Relaxed structures from a DFT study of Hf on Bi's site in SrBi2Ta2O9 (Cmc21)

They can include metastable forms and reference structures, such as a clean host or a free molecule. Learned potentials proposed many of the starting structures, and made any amorphous part.

A periodic cell (Bi15HfO72Sr8Ta16, charge +1), relaxed in r2SCAN:
112
Lattice="0 0 -11.1166 0 11.1055 -5.5583 12.5713 -2.7764 0" pbc="T T T"
O 10.5 8.378 -15.524
O 1.676 8.324 -15.429
O 6.284 8.47 -15.071
O 8.633 4.531 -14.122
O 3.943 7.357 -14.134
Ta 10.482 4.169 -14.014
O 0.029 6.657 -14.04
Ta 2.099 6.92 -14.003
Sr 0.01 9.72 -14.013
Bi 5.018 4.008 -13.505
Bi 7.504 6.815 -13.503
Bi 4.993 9.581 -13.472
O 10.464 2.675 -12.758
O 10.426 8.232 -12.763
O 2.247 5.418 -12.743
O 10.875 5.487 -12.632
O 1.707 8.256 -12.633
O 6.259 2.725 -12.256
O 6.248 5.491 -12.3
O 6.284 8.257 -12.305
O 8.62 1.02 -11.322
O 3.906 3.365 -11.267
O 0.043 4.409 -11.321
O 8.624 6.557 -11.307
O 3.958 9.322 -11.325
Ta 2.099 9.705 -11.256
O 0.012 9.979 -11.346
Sr 12.544 -1.432 -11.236
Ta 10.47 1.365 -11.245
Ta 2.104 4.085 -11.236
Sr 0.003 6.914 -11.228
Ta 10.486 6.935 -11.247
Bi 7.472 -1.139 -10.709
Bi 7.609 4.458 -10.725
Bi 5.012 7.162 -10.721
Hf 5.275 1.736 -10.649
O 1.948 0 -9.981
O 10.471 2.838 -9.977
O 2.233 5.572 -9.974
O 10.45 8.398 -9.969
O 10.888 0.026 -9.865
O 1.598 2.796 -9.858
O 10.902 5.592 -9.873
O 1.706 8.353 -9.88
O 6.222 0.213 -9.548
O 6.351 2.935 -9.536
O 6.274 5.68 -9.513
O 6.28 8.446 -9.519
O 3.929 1.643 -9.043
O 8.612 -1.008 -8.586
O 8.648 4.593 -8.58
O 0.024 6.661 -8.566
Ta 10.459 -1.384 -8.471
O 0.018 1.142 -8.463
Ta 2.104 1.373 -8.528
Ta 10.483 4.171 -8.471
Ta 2.098 6.931 -8.478
O 3.945 7.385 -8.517
Sr 0 9.713 -8.457
Sr 0.001 4.144 -8.434
Bi 7.557 1.234 -7.879
Bi 5.081 4.097 -7.912
Bi 7.539 6.851 -7.945
Bi 4.956 9.556 -7.911
O 2.216 -0.104 -7.231
O 10.46 2.684 -7.203
O 2.136 5.453 -7.201
O 10.428 8.227 -7.198
O 10.839 -0.068 -7.079
O 1.859 2.686 -7.105
O 10.881 5.471 -7.078
O 1.675 8.243 -7.089
O 6.281 2.698 -6.761
O 6.274 5.514 -6.764
O 6.264 -0.08 -6.737
O 6.302 8.323 -6.747
O 8.614 1.036 -5.772
O 0.019 4.345 -5.796
O 8.621 6.529 -5.758
O 12.546 7.143 -5.814
O 3.918 9.311 -5.762
Sr 0.013 1.399 -5.684
Ta 10.477 1.368 -5.685
O 3.999 3.832 -5.732
Ta 2.133 4.139 -5.686
Sr 0.002 6.889 -5.668
Ta 10.48 6.906 -5.688
Ta 2.05 9.659 -5.691
Bi 7.515 -1.199 -5.129
Bi 5.005 1.592 -5.126
Bi 7.561 4.394 -5.128
Bi 4.994 7.173 -5.138
O 2.114 0.062 -4.423
O 10.508 2.837 -4.414
O 2.108 5.601 -4.405
O 10.853 0.031 -4.302
O 1.709 2.8 -4.322
O 10.899 5.572 -4.301
O 6.251 5.667 -3.957
O 6.242 0.108 -3.937
O 6.291 2.888 -3.924
O 12.564 -1.651 -2.979
O 8.6 -1.003 -2.95
O 3.933 1.786 -3.003
Ta 10.451 -1.381 -2.898
Ta 2.083 1.382 -2.903
Sr -0.001 4.143 -2.891
Bi 7.466 1.253 -2.355
O 2.134 -0.114 -1.651
O 10.878 -0.064 -1.515
O 1.657 2.701 -1.536
O 6.051 0.131 -1.053

A periodic cell (Bi35HfO162Sr18Ta36, charge +1), relaxed in r2SCAN:
252
Lattice="12.5713 8.3291 0 12.5713 -8.3291 0 0 0 -16.6749" pbc="T T T"
Bi 7.471 -1.131 -16.254
Bi 17.599 -1.146 -16.276
Bi 20.114 1.616 -16.294
Bi 17.596 4.381 -16.263
Bi 7.609 4.473 -16.275
Hf 5.277 1.75 -16.197
O 10.487 -2.7 -15.505
O 14.782 -2.745 -15.504
O 1.952 0.021 -15.511
O 23.074 0.086 -15.504
O 14.692 2.848 -15.498
O 10.461 2.868 -15.509
O 10.908 -5.499 -15.392
O 14.172 -5.51 -15.392
O 14.287 0.04 -15.398
O 10.878 0.06 -15.387
O 10.888 5.615 -15.392
O 14.241 5.582 -15.408
O 6.286 -2.624 -15.072
O 18.848 -2.639 -15.065
O 18.881 0.14 -15.084
O 6.224 0.225 -15.101
O 6.354 2.943 -15.086
O 18.851 2.916 -15.081
O 3.931 1.658 -14.599
O 12.597 -1.637 -14.09
O 8.623 -1.001 -14.12
O 16.536 -0.981 -14.088
Ta 2.11 1.393 -14.06
O 21.209 1.787 -14.103
O 12.574 3.919 -14.061
O 8.645 4.612 -14.108
O 16.515 4.579 -14.105
O 12.609 -7.172 -13.999
Ta 10.477 -6.914 -13.999
Sr 12.589 -4.152 -13.967
Ta 10.476 -1.37 -14.008
Ta 14.689 -1.377 -14.008
Sr 12.584 1.396 -13.986
Ta 10.485 4.189 -13.994
Ta 14.666 4.185 -14.001
Sr 12.584 6.966 -13.984
Bi 7.544 -4.308 -13.492
Bi 17.662 -4.237 -13.456
Bi 5.001 -1.544 -13.463
Bi 20.139 -1.5 -13.493
Bi 17.609 1.242 -13.492
Bi 7.565 1.223 -13.44
O 2.227 -0.066 -12.75
O 10.473 -2.843 -12.726
O 14.71 -2.845 -12.726
O 23.02 -0.075 -12.737
O 10.444 2.702 -12.734
O 14.694 2.706 -12.725
O 10.873 -5.597 -12.61
O 14.442 -5.613 -12.639
O 10.889 -0.055 -12.617
O 14.285 -0.054 -12.612
O 10.898 5.507 -12.605
O 14.275 5.514 -12.617
O 6.291 -2.863 -12.299
O 18.866 -2.836 -12.315
O 6.273 -0.089 -12.292
O 18.88 -0.065 -12.299
O 6.286 2.681 -12.319
O 18.855 2.705 -12.302
O 8.634 -4.528 -11.305
O 16.581 -4.464 -11.278
O 12.609 -3.955 -11.327
O 3.96 -1.786 -11.311
O 21.208 -1.761 -11.314
O 8.633 1.003 -11.339
O 16.529 1.017 -11.303
O 12.573 1.638 -11.304
O 12.6 7.22 -11.319
Sr 12.608 -6.916 -11.217
Ta 10.483 -4.171 -11.221
Ta 14.716 -4.163 -11.219
Ta 2.109 -1.382 -11.227
Sr 12.585 -1.407 -11.204
Ta 10.493 1.379 -11.222
Ta 14.677 1.378 -11.221
Sr 12.589 4.162 -11.199
Ta 10.488 6.942 -11.223
Bi 7.54 -1.217 -10.705
Bi 17.599 -1.187 -10.706
Bi 5.041 1.584 -10.676
Bi 20.123 1.581 -10.716
Bi 17.601 4.341 -10.715
Bi 7.575 4.364 -10.676
O 2.135 0.094 -9.957
O 23.052 0.087 -9.95
O 10.462 2.859 -9.955
O 10.5 -2.695 -9.95
O 14.685 -2.688 -9.948
O 14.685 2.86 -9.949
O 10.893 -5.491 -9.833
O 14.306 -5.494 -9.839
O 10.884 0.059 -9.831
O 14.269 0.06 -9.83
O 10.898 5.617 -9.836
O 14.279 5.618 -9.834
O 6.3 -2.679 -9.517
O 18.854 -2.661 -9.522
O 6.276 0.101 -9.514
O 18.879 0.112 -9.52
O 6.324 2.881 -9.502
O 18.851 2.88 -9.519
O 8.637 4.563 -8.564
O 12.588 -7.17 -8.513
O 12.583 -1.623 -8.503
O 8.633 -1.006 -8.543
O 16.524 -0.988 -8.544
O 3.965 1.774 -8.518
O 21.207 1.786 -8.543
O 12.573 3.926 -8.517
O 16.524 4.554 -8.522
Ta 10.483 -6.915 -8.443
Ta 14.679 -6.922 -8.437
Sr 12.585 -4.148 -8.422
Ta 10.484 -1.369 -8.438
Ta 14.675 -1.368 -8.435
Sr 12.582 1.402 -8.411
Ta 10.492 4.182 -8.442
Ta 14.676 4.183 -8.44
Sr 12.578 6.964 -8.42
Bi 7.547 -4.321 -7.938
Bi 17.611 -4.326 -7.922
Bi 5.029 -1.555 -7.931
Bi 20.113 -1.533 -7.933
Bi 7.547 1.215 -7.911
Bi 17.608 1.241 -7.941
O 14.704 -2.851 -7.167
O 10.458 -2.849 -7.17
O 2.119 -0.08 -7.176
O 23.03 -0.07 -7.171
O 10.463 2.701 -7.169
O 14.683 2.703 -7.166
O 10.881 -5.594 -7.051
O 14.277 -5.597 -7.053
O 10.875 5.507 -7.054
O 14.262 5.505 -7.053
O 10.882 -0.049 -7.047
O 14.276 -0.048 -7.043
O 6.301 -2.861 -6.736
O 18.846 -2.85 -6.745
O 6.271 -0.092 -6.727
O 18.874 -0.072 -6.748
O 6.306 2.695 -6.722
O 18.845 2.704 -6.745
O 3.946 -1.773 -5.754
O 16.528 1.012 -5.75
O 16.523 -4.557 -5.735
O 8.628 -4.54 -5.75
Ta 10.477 -4.163 -5.659
Ta 14.671 -4.172 -5.655
O 12.576 -3.905 -5.734
O 21.19 -1.781 -5.748
O 8.626 1.005 -5.743
Ta 10.474 1.377 -5.656
Ta 14.676 1.376 -5.652
O 12.576 1.63 -5.713
Ta 10.469 6.936 -5.663
Ta 14.666 6.93 -5.662
O 12.566 7.191 -5.728
Sr 12.567 -6.945 -5.644
Sr 12.58 -1.388 -5.622
Sr 12.569 4.155 -5.64
Bi 17.59 -1.184 -5.168
Bi 5.009 1.577 -5.15
Bi 20.119 1.592 -5.16
Bi 7.539 4.361 -5.156
Bi 17.593 4.363 -5.164
Bi 7.524 -1.202 -5.128
O 10.456 -2.685 -4.381
O 14.694 -2.698 -4.381
O 2.115 0.084 -4.399
O 23.006 0.084 -4.391
O 10.448 2.858 -4.395
O 14.706 2.865 -4.389
O 10.881 -5.493 -4.275
O 14.249 -5.5 -4.281
O 10.874 0.05 -4.259
O 14.286 0.053 -4.262
O 10.865 5.604 -4.276
O 14.264 5.606 -4.276
O 6.277 -2.673 -3.954
O 18.817 -2.683 -3.957
O 18.878 0.102 -3.965
O 18.839 2.888 -3.965
O 6.25 0.095 -3.927
O 6.282 2.88 -3.926
O 12.561 -7.202 -2.964
O 16.53 -0.973 -2.986
O 3.927 1.805 -3
O 21.193 1.814 -2.979
O 12.567 3.92 -2.958
O 8.609 4.545 -2.978
Ta 10.463 -6.915 -2.886
Ta 14.655 -6.926 -2.887
Sr 12.57 -4.145 -2.864
O 12.598 -1.636 -2.916
Ta 10.458 -1.363 -2.866
Ta 14.691 -1.385 -2.862
O 8.609 -0.993 -2.911
Sr 12.578 1.392 -2.854
Ta 10.458 4.176 -2.886
Ta 14.662 4.18 -2.885
O 16.506 4.611 -2.941
Sr 12.551 6.944 -2.879
Bi 7.525 -4.289 -2.392
Bi 17.593 -4.328 -2.39
Bi 4.967 -1.541 -2.351
Bi 20.083 -1.534 -2.398
Bi 17.604 1.249 -2.393
Bi 7.464 1.251 -2.344
O 10.474 -2.853 -1.607
O 14.814 -2.889 -1.598
O 2.123 -0.081 -1.618
O 22.992 -0.065 -1.608
O 10.462 2.696 -1.614
O 14.693 2.694 -1.617
O 10.888 -5.598 -1.494
O 14.222 -5.606 -1.514
O 14.289 -0.063 -1.479
O 10.878 -0.048 -1.481
O 10.836 5.497 -1.495
O 14.235 5.494 -1.499
O 6.304 -2.779 -1.183
O 18.823 -2.833 -1.18
O 18.881 -0.046 -1.195
O 18.831 2.741 -1.191
O 6.257 2.73 -1.131
O 6.054 0.131 -1.049
O 8.641 -4.527 -0.19
O 12.623 -3.9 -0.189
O 3.917 -1.771 -0.197
O 21.182 -1.762 -0.156
O 8.612 1.035 -0.192
O 16.532 1.021 -0.191
O 12.579 1.632 -0.168
O 12.537 7.163 -0.239
Sr 12.552 -6.966 -0.101
O 16.479 -4.948 -0.13
Ta 10.487 -4.173 -0.105
Ta 14.683 -4.227 -0.099
Sr 12.577 -1.392 -0.083
Ta 10.464 1.385 -0.101
Ta 14.676 1.382 -0.103
Sr 12.55 4.148 -0.091
Ta 10.482 6.937 -0.107
Ta 14.635 6.913 -0.119

A periodic cell (Bi15HfO72Sr8Ta16, charge +1), relaxed in HSE06:
112
Lattice="0 0 -11.1166 0 11.1055 -5.5583 12.5713 -2.7764 0" pbc="T T T"
O 1.661 8.314 -15.45
O 10.525 8.359 -15.519
O 6.247 8.513 -15.082
O 3.913 7.348 -14.157
O 8.666 4.526 -14.143
O 0.028 6.657 -14.052
Ta 10.505 4.166 -14.017
Ta 2.079 6.918 -14.005
Sr 0.01 9.723 -14.022
Bi 5.014 3.998 -13.44
Bi 7.499 6.805 -13.444
Bi 4.997 9.572 -13.415
O 10.448 8.248 -12.756
O 10.485 2.693 -12.749
O 2.218 5.438 -12.735
O 10.891 5.496 -12.655
O 1.692 8.264 -12.655
O 6.216 2.678 -12.268
O 6.291 5.444 -12.317
O 6.24 8.209 -12.318
O 0.012 9.978 -11.359
O 8.653 1.018 -11.341
O 3.883 3.401 -11.288
O 0.044 4.409 -11.334
O 8.654 6.55 -11.325
Ta 10.505 6.935 -11.251
O 3.928 9.319 -11.341
Ta 2.08 9.704 -11.258
Sr 12.545 -1.436 -11.25
Ta 10.49 1.364 -11.249
Ta 2.085 4.091 -11.238
Sr 0.003 6.91 -11.239
Bi 7.614 4.477 -10.663
Bi 5.012 7.171 -10.657
Bi 7.47 -1.129 -10.649
Hf 5.256 1.749 -10.614
O 1.933 -0.018 -9.973
O 10.494 2.818 -9.97
O 2.2 5.557 -9.966
O 10.473 8.378 -9.964
O 10.906 0.015 -9.888
O 1.586 2.786 -9.88
O 10.917 5.583 -9.894
O 1.69 8.343 -9.901
O 6.253 0.243 -9.561
O 6.316 2.988 -9.536
O 6.322 5.736 -9.522
O 6.245 8.494 -9.534
O 3.893 1.633 -9.044
O 8.644 -1.018 -8.614
O 8.683 4.588 -8.593
O 0.025 6.662 -8.578
Ta 10.478 -1.387 -8.476
O 0.018 1.141 -8.474
Ta 2.078 1.371 -8.526
Ta 10.506 4.169 -8.474
Ta 2.081 6.93 -8.481
O 3.917 7.382 -8.537
Sr 0 9.716 -8.469
Sr 0.001 4.148 -8.449
Bi 7.536 6.842 -7.883
Bi 4.956 9.548 -7.853
Bi 7.543 1.23 -7.83
Bi 5.083 4.079 -7.846
O 2.189 -0.085 -7.221
O 10.485 2.702 -7.196
O 2.113 5.475 -7.19
O 10.451 8.246 -7.189
O 10.853 -0.059 -7.102
O 1.839 2.7 -7.131
O 10.899 5.481 -7.101
O 1.662 8.254 -7.112
O 6.303 -0.125 -6.75
O 6.243 2.654 -6.769
O 6.308 5.47 -6.777
O 6.272 8.284 -6.76
O 8.643 1.044 -5.793
O 3.968 3.838 -5.755
O 0.017 4.342 -5.811
O 8.651 6.526 -5.778
O 12.548 7.142 -5.829
O 3.891 9.314 -5.784
Sr 0.013 1.392 -5.698
Ta 10.497 1.368 -5.689
Ta 2.111 4.14 -5.69
Sr 0.003 6.885 -5.682
Ta 10.5 6.904 -5.691
Ta 2.031 9.657 -5.694
Bi 7.516 -1.188 -5.071
Bi 5.007 1.608 -5.062
Bi 7.558 4.405 -5.062
Bi 4.997 7.183 -5.078
O 2.092 0.041 -4.414
O 10.533 2.819 -4.408
O 2.082 5.581 -4.397
O 10.869 0.02 -4.325
O 1.695 2.788 -4.345
O 10.914 5.562 -4.322
O 6.293 5.717 -3.963
O 6.287 0.157 -3.949
O 6.245 2.937 -3.919
O 12.564 -1.651 -2.991
O 8.631 -1.007 -2.973
O 3.903 1.782 -3.015
Ta 10.472 -1.385 -2.902
Ta 2.061 1.379 -2.905
Sr 12.57 1.371 -2.903
Bi 7.466 1.236 -2.296
O 2.112 -0.091 -1.638
O 1.645 2.713 -1.557
O 10.894 -0.056 -1.538
O 6.084 0.084 -1.068

A periodic cell (Bi15HfO72Sr8Ta16, net moment 1 μB), relaxed in HSE06:
112
Lattice="0 0 -11.1166 0 11.1055 -5.5583 12.5713 -2.7764 0" pbc="T T T"
O 10.54 8.333 -15.487
O 6.253 8.511 -15.08
O 8.657 4.527 -14.152
O 3.911 7.343 -14.167
Ta 10.508 4.163 -14.04
O 0.035 6.658 -14.041
Ta 2.075 6.916 -14.018
Sr 12.558 6.944 -14.039
Bi 5.011 3.991 -13.433
Bi 7.508 6.799 -13.439
Bi 5.003 9.573 -13.418
O 10.491 2.73 -12.706
O 2.229 5.454 -12.715
O 10.894 5.514 -12.661
O 1.697 8.277 -12.666
O 10.453 8.287 -12.713
O 6.219 2.681 -12.26
O 6.291 5.442 -12.32
O 6.246 8.209 -12.322
O 0.02 9.977 -11.353
Sr 12.524 -1.441 -11.268
O 8.642 1.017 -11.34
Ta 10.493 1.358 -11.269
O 3.882 3.386 -11.291
Ta 2.079 4.085 -11.252
Sr 12.55 4.134 -11.257
O 0.054 4.412 -11.329
O 8.644 6.548 -11.321
Ta 10.507 6.928 -11.271
O 3.927 9.32 -11.344
Ta 2.076 9.701 -11.268
Bi 7.626 4.482 -10.658
Bi 5.014 7.179 -10.659
Bi 7.484 -1.122 -10.634
Hf 5.266 1.746 -10.619
O 1.93 -0.037 -9.953
O 10.906 0.01 -9.888
O 1.584 2.777 -9.89
O 10.503 2.791 -9.935
O 2.207 5.54 -9.949
O 10.916 5.573 -9.895
O 1.687 8.332 -9.911
O 10.48 8.351 -9.928
O 6.251 0.247 -9.558
O 6.319 2.973 -9.537
O 6.321 5.733 -9.528
O 6.247 8.498 -9.535
O 3.894 1.628 -9.063
O 8.634 -1.023 -8.624
O 8.672 4.59 -8.593
O 0.035 6.662 -8.569
Ta 10.482 -1.391 -8.498
O 0.025 1.142 -8.465
Ta 2.076 1.367 -8.541
Sr 12.55 1.368 -8.466
Ta 10.505 4.167 -8.495
Ta 2.077 6.927 -8.495
Sr 12.549 6.937 -8.486
O 3.915 7.386 -8.544
Bi 5.087 4.074 -7.851
Bi 7.545 6.833 -7.875
Bi 7.551 1.226 -7.82
Bi 4.955 9.55 -7.844
O 2.197 -0.064 -7.2
O 10.495 2.738 -7.155
O 2.12 5.495 -7.17
O 10.852 -0.043 -7.108
O 1.842 2.714 -7.143
O 10.903 5.496 -7.108
O 1.664 8.267 -7.123
O 10.454 8.282 -7.148
O 6.302 -0.127 -6.751
O 6.244 2.648 -6.771
O 6.305 5.47 -6.781
O 6.274 8.285 -6.762
O 8.632 1.046 -5.787
O 3.965 3.835 -5.758
O 0.026 4.34 -5.81
O 8.642 6.523 -5.776
O 12.556 7.14 -5.827
O 3.888 9.311 -5.785
Sr 12.558 -1.386 -5.716
Ta 10.498 1.362 -5.711
Ta 2.105 4.134 -5.702
Sr 12.551 4.105 -5.702
Ta 10.503 6.899 -5.714
Ta 2.026 9.654 -5.705
Bi 7.531 -1.177 -5.057
Bi 5.006 1.614 -5.057
Bi 7.571 4.412 -5.059
Bi 5.001 7.183 -5.078
O 2.098 0.024 -4.395
O 1.692 2.775 -4.355
O 10.549 2.792 -4.372
O 2.083 5.562 -4.379
O 10.868 0.012 -4.327
O 10.914 5.554 -4.323
O 1.658 8.302 -4.343
O 6.295 5.717 -3.967
O 6.287 0.159 -3.947
O 6.251 2.938 -3.92
O 8.619 -0.996 -2.971
O -0.001 1.125 -2.982
O 3.901 1.785 -3.02
Ta 10.473 -1.385 -2.923
Ta 2.057 1.377 -2.915
Sr 12.546 1.37 -2.924
Bi 7.469 1.231 -2.286
O 2.115 -0.071 -1.617
O 1.643 2.727 -1.569
O 10.9 -0.04 -1.542
O 6.073 0.101 -1.061

A periodic cell (Bi15HfO72Sr8Ta16, charge +1), relaxed in DD-RSH-CAM:
112
Lattice="0 0 -11.1166 0 11.1055 -5.5583 12.5713 -2.7764 0" pbc="T T T"
O 10.561 8.336 -15.508
O 6.211 8.553 -15.086
O 8.693 4.512 -14.17
O 3.889 7.327 -14.178
O 0.027 6.67 -14.064
Ta 10.526 4.163 -14.024
Ta 2.062 6.916 -14.011
Sr 0.009 9.723 -14.033
Bi 5.005 3.98 -13.381
Bi 7.505 6.796 -13.393
Bi 4.995 9.566 -13.369
O 10.518 2.713 -12.737
O 2.179 5.457 -12.721
O 10.897 5.506 -12.677
O 1.69 8.273 -12.677
O 10.481 8.27 -12.742
O 6.166 2.624 -12.258
O 6.326 5.397 -12.33
O 6.21 8.173 -12.327
O 8.677 1.023 -11.364
O 3.902 9.328 -11.359
O 0.011 9.961 -11.369
Sr 12.547 -1.443 -11.267
Ta 10.509 1.363 -11.254
O 3.864 3.415 -11.294
O 0.038 4.393 -11.344
O 8.681 6.549 -11.341
Sr 0.002 6.905 -11.253
Ta 10.523 6.931 -11.257
Ta 2.062 9.701 -11.261
Ta 2.063 4.087 -11.243
Bi 7.469 -1.121 -10.599
Hf 5.256 1.772 -10.564
Bi 7.622 4.489 -10.612
Bi 5.012 7.189 -10.609
O 1.909 -0.04 -9.962
O 10.526 2.793 -9.957
O 2.153 5.534 -9.954
O 10.507 8.353 -9.951
O 10.91 0.001 -9.91
O 1.581 2.774 -9.903
O 10.922 5.569 -9.915
O 1.683 8.33 -9.921
O 6.285 0.292 -9.569
O 6.286 3.029 -9.528
O 6.366 5.792 -9.537
O 6.211 8.546 -9.543
O 3.87 1.627 -9.06
O 8.669 -1.033 -8.635
O 8.708 4.574 -8.609
O 0.024 6.675 -8.587
O 3.893 7.367 -8.562
Ta 10.495 -1.389 -8.483
O 0.02 1.151 -8.489
Ta 2.059 1.368 -8.534
Sr 0 4.148 -8.464
Ta 10.525 4.166 -8.478
Ta 2.063 6.93 -8.486
Sr 0 9.717 -8.483
Bi 7.54 1.231 -7.776
Bi 5.077 4.075 -7.786
Bi 7.54 6.836 -7.828
Bi 4.948 9.55 -7.801
O 2.149 -0.063 -7.206
O 1.829 2.713 -7.156
O 10.526 2.725 -7.182
O 2.076 5.498 -7.177
O 10.486 8.27 -7.176
O 10.859 -0.049 -7.126
O 10.906 5.495 -7.122
O 1.658 8.266 -7.133
O 6.329 -0.159 -6.759
O 6.212 2.622 -6.763
O 6.337 5.443 -6.78
O 6.242 8.254 -6.767
O 8.67 1.06 -5.812
O 3.94 3.85 -5.777
O 0.018 4.327 -5.823
O 8.68 6.535 -5.796
O 12.551 7.127 -5.84
O 3.865 9.321 -5.806
Sr 0.011 1.385 -5.714
Ta 10.517 1.365 -5.697
Ta 2.088 4.138 -5.696
Sr 0.003 6.88 -5.697
Ta 10.52 6.903 -5.697
Ta 2.014 9.658 -5.699
Bi 7.52 -1.169 -5.025
Bi 5.006 1.623 -5
Bi 7.561 4.414 -5.018
Bi 4.997 7.189 -5.035
O 2.058 0.018 -4.401
O 1.693 2.773 -4.367
O 10.569 2.794 -4.397
O 2.045 5.555 -4.386
O 1.657 8.303 -4.355
O 10.875 0.006 -4.348
O 10.92 5.549 -4.343
O 6.325 0.205 -3.958
O 6.331 5.764 -3.969
O 6.213 2.987 -3.914
O 12.565 -1.636 -3.001
O 8.656 -1.012 -2.995
O 3.881 1.767 -3.026
Ta 10.491 -1.385 -2.909
Ta 2.045 1.377 -2.91
Sr 0 4.149 -2.917
Bi 7.461 1.222 -2.242
O 2.073 -0.067 -1.626
O 10.898 -0.044 -1.561
O 1.644 2.723 -1.578
O 6.115 0.038 -1.078

A periodic cell (Bi15HfO72Sr8Ta16, net moment 1 μB), relaxed in DD-RSH-CAM:
112
Lattice="0 0 -11.1166 0 11.1055 -5.5583 12.5713 -2.7764 0" pbc="T T T"
O 10.572 8.319 -15.483
O 6.214 8.559 -15.085
O 8.684 4.516 -14.169
O 3.888 7.328 -14.182
O 0.034 6.671 -14.052
Ta 10.529 4.16 -14.047
Ta 2.058 6.914 -14.023
Sr 12.556 6.944 -14.049
Bi 5.005 3.98 -13.372
Bi 7.512 6.788 -13.389
Bi 5.005 9.563 -13.368
O 10.524 2.742 -12.701
O 2.189 5.468 -12.709
O 10.902 5.52 -12.679
O 1.692 8.284 -12.685
O 10.487 8.298 -12.708
O 6.172 2.626 -12.259
O 6.327 5.397 -12.332
O 6.211 8.168 -12.328
O 8.666 1.02 -11.361
O 3.902 9.325 -11.36
O 0.018 9.96 -11.362
Sr 12.522 -1.445 -11.282
Ta 10.511 1.357 -11.277
O 3.864 3.413 -11.297
Ta 2.058 4.086 -11.254
Sr 12.549 4.128 -11.269
O 0.048 4.394 -11.339
O 8.668 6.546 -11.34
Ta 10.524 6.925 -11.278
Ta 2.057 9.699 -11.271
Bi 7.488 -1.117 -10.59
Hf 5.255 1.768 -10.572
Bi 7.636 4.498 -10.607
Bi 5.016 7.191 -10.604
O 1.909 -0.051 -9.948
O 10.91 -0.001 -9.906
O 1.578 2.767 -9.909
O 10.535 2.775 -9.93
O 2.161 5.527 -9.943
O 10.921 5.562 -9.913
O 1.681 8.323 -9.928
O 10.514 8.335 -9.924
O 6.285 0.291 -9.574
O 6.282 3.024 -9.531
O 6.366 5.787 -9.537
O 6.211 8.549 -9.543
O 3.866 1.625 -9.068
O 8.658 -1.033 -8.64
O 8.698 4.579 -8.606
O 0.032 6.677 -8.578
O 3.893 7.371 -8.565
Ta 10.498 -1.393 -8.505
O 0.024 1.153 -8.48
Ta 2.053 1.365 -8.544
Sr 12.548 1.371 -8.481
Ta 10.527 4.164 -8.5
Ta 2.059 6.926 -8.498
Sr 12.547 6.939 -8.498
Bi 7.549 1.229 -7.774
Bi 5.081 4.07 -7.786
Bi 7.552 6.828 -7.822
Bi 4.957 9.547 -7.793
O 2.157 -0.049 -7.193
O 1.83 2.723 -7.164
O 2.085 5.511 -7.164
O 10.861 -0.037 -7.127
O 10.532 2.75 -7.15
O 10.91 5.505 -7.125
O 1.66 8.277 -7.141
O 10.488 8.295 -7.144
O 6.333 -0.16 -6.763
O 6.214 2.618 -6.767
O 6.334 5.443 -6.783
O 6.244 8.246 -6.767
O 8.659 1.057 -5.808
O 3.939 3.847 -5.78
O 0.026 4.325 -5.82
O 8.666 6.527 -5.794
O 12.557 7.125 -5.835
O 3.865 9.319 -5.806
Sr 12.555 -1.394 -5.729
Ta 10.518 1.36 -5.719
Ta 2.082 4.134 -5.707
Sr 12.55 4.102 -5.716
Ta 10.52 6.897 -5.72
Ta 2.007 9.654 -5.708
Bi 7.535 -1.166 -5.012
Bi 5.007 1.627 -5.001
Bi 7.571 4.419 -5.005
Bi 5.006 7.192 -5.029
O 2.066 0.007 -4.388
O 1.691 2.763 -4.375
O 10.582 2.775 -4.369
O 2.049 5.545 -4.374
O 1.655 8.293 -4.361
O 10.875 0.001 -4.346
O 10.92 5.545 -4.341
O 6.326 0.207 -3.959
O 6.332 5.766 -3.971
O 6.208 2.989 -3.912
O 8.644 -1.004 -2.992
O -0.001 1.14 -2.992
O 3.879 1.773 -3.03
Ta 10.492 -1.388 -2.931
Ta 2.038 1.375 -2.919
Sr 12.546 1.371 -2.936
Bi 7.479 1.217 -2.234
O 2.079 -0.055 -1.611
O 10.905 -0.033 -1.561
O 1.643 2.736 -1.586
O 6.115 0.045 -1.081
